Relaxed structures: WMoSe2Te2

In WMoSe2Te2, one W atom in 4 was replaced by V, In or Ta. All runs used one cell of 24 atoms, in which the atoms and the lattice relaxed.

In substituting for W in WMoSe2Te2 (P-6m2), 1 in 4, relaxed in rev-vdW-DF2 (VASP):
24
Lattice="6.7817 -0.0014 -0.0005 -3.3921 5.9207 0.0039 -0.0012 0.0105 14.2598" pbc="T T T"
W -1.861 3.375 0.014
W 1.83 3.372 0.014
W 3.371 5.535 0.015
In -0.012 5.606 0.015
Te -0.017 1.978 1.625
Te 3.375 1.919 1.837
Te -1.894 4.873 2.363
Te 1.865 4.868 2.365
Se -0.014 0.047 5.508
Se 3.377 0.033 5.501
Se -1.711 2.989 5.495
Se 1.682 2.989 5.495
Mo -0.014 2.014 7.144
Mo 3.376 2.004 7.144
Mo -1.712 4.96 7.147
Mo 1.681 4.959 7.146
Se -0.014 0.047 8.778
Se 3.377 0.033 8.785
Se 1.682 2.987 8.795
Se 5.071 2.986 8.794
Te -1.895 4.885 11.928
Te 1.863 4.88 11.925
Te 3.374 1.93 12.448
Te -0.018 1.989 12.66

Ta substituting for W in WMoSe2Te2 (P-6m2), 1 in 4, relaxed in rev-vdW-DF2 (VASP):
{"group": "P-6m2", "cell": {"a": 6.86, "c": 13.614}, "sites": [["Mo", "1b", 0, 0, 0.5], ["Mo", "3k", 0.5002, 0.0004, 0.5], ["Se", "2h", "1/3", "2/3", 0.3801], ["Se", "6n", 0.333, 0.1665, 0.3797], ["Ta", "1c", "1/3", "2/3", 0], ["Te", "2g", 0, 0, 0.1271], ["Te", "6n", 0.5007, 0.0014, 0.1425], ["W", "3j", 0.3602, 0.1801, 0]]}
